Crystal record: Cu6Ir3Pt (P-6m2)

This crystal was modelled from Ru6Ir3Pt (P-6m2; itself made from Ru by substitution) by replacing Ru by Cu.

PBEsol: plane-wave DFT, gave the structure
r2SCAN+SOC: meta-GGA DFT, at the PBEsol geometry
PET-OMAD-S: machine-learned potential, relaxed for itself

Computing times, on virtual CPUs of a shared Intel Xeon (Granite Rapids) server
Method | k-points | One run
PBEsol | 13×13×2 | 3 min on 1 CPU
r2SCAN+SOC | 13×13×2 | 14 min on 2 CPUs
PET-OMAD-S | n/a | under 1 s on 1 CPU
One run is the wall time to compute the 10-atom cell from scratch, at fixed geometry with those k-points, plus any analysis of its bands, orbitals and charges, which differs between methods.

The density of states is a broadened average over interpolated bands, and can be 20% or more from the value at the Fermi level itself.

Property | PBEsol | r2SCAN+SOC | PET-OMAD-S
Formation energy (eV/atom) | 0.129 | n/a | 0.100
Volume per atom (Å³) | 12.86 | n/a | 12.85
Bulk modulus (GPa) | n/a | n/a | 213
Density of states at E_F (states/eV per atom) | 0.94 | 0.83 | n/a

It has no band gap in PBEsol, and the states at the Fermi level are mainly Ir d.

At 0 K, PET-OMAD-S finds no imaginary vibration at the zone centre. In PBEsol it is unstable against its elements.

The crystal is hexagonal, P-6m2 (No. 187), with a = 2.648 Å, c = 21.178 Å. Its sites are Cu 2i (2/3, 1/3, 0.2107), 2g (0, 0, 0.3047), 2i (2/3, 1/3, 0.3988); Ir 2g (0, 0, 0.1099), 1b (0, 0, 1/2); Pt 1e (2/3, 1/3, 0).